Orthorhombic HfV4N5 from first principles

This crystal was modelled from HfTi4N5 (Immm; itself made from TiN by substitution) by replacing Ti by V.

How was it computed?
PBEsol: plane-wave DFT (Quantum ESPRESSO), gave the structure
MACE-MPA-0: machine-learned potential, relaxed for itself
r2SCAN: meta-GGA DFT (VASP), relaxed for itself

Computing times, on virtual CPUs of a shared server
Method | k-points | One run
PBEsol (Quantum ESPRESSO) | 10×10×10 | 3.6 min on 8 CPUs
r2SCAN (VASP) | 10×10×10 | not given
MACE-MPA-0 | n/a | under 1 s on 1 CPU
One run is the wall time to compute the 10-atom cell from scratch, at fixed geometry with those k-points, plus any analysis of its bands, orbitals and charges, which differs between methods.

A machine-learned potential finds that this structure, once disturbed, distorts and gains at least 16 meV per atom. The density of states is a broadened average over interpolated bands, and can be 20% or more from the value at the Fermi level itself.

Where are the atoms?
The crystal is orthorhombic (Immm). Its primitive cell in extended XYZ format, in Å:
10
Lattice="-2.9588 0 0 0 4.1716 0 1.4794 -2.0858 -7.4157" pbc="T T T"
N -1.479 0 -3.019
N 0 2.086 -1.577
N -1.479 0 0
N -1.479 0 -5.838
N 0 2.086 -4.396
V -1.479 2.086 -5.749
V 0 0 -4.458
V -1.479 2.086 -2.958
V 0 0 -1.667
Hf -1.479 2.086 0

What does the calculation predict?
Property | PBEsol | MACE-MPA-0 | r2SCAN
Formation energy (eV/atom) | −1.307 | −1.176 | n/a
Volume per atom (Å³) | 9.15 | 9.36 | 9.38
Density of states at E_F (states/eV per atom) | 0.66 | n/a | 0.64

It has no band gap in PBEsol, and the states at the Fermi level are mainly V d. The tight-binding model GFN1-xTB disagrees on the volume per atom, giving 8.48 Å³.

What is known of its stability?
At 0 K, MACE-MPA-0 finds it unstable, with imaginary vibration at the zone centre (down to 98i cm⁻¹).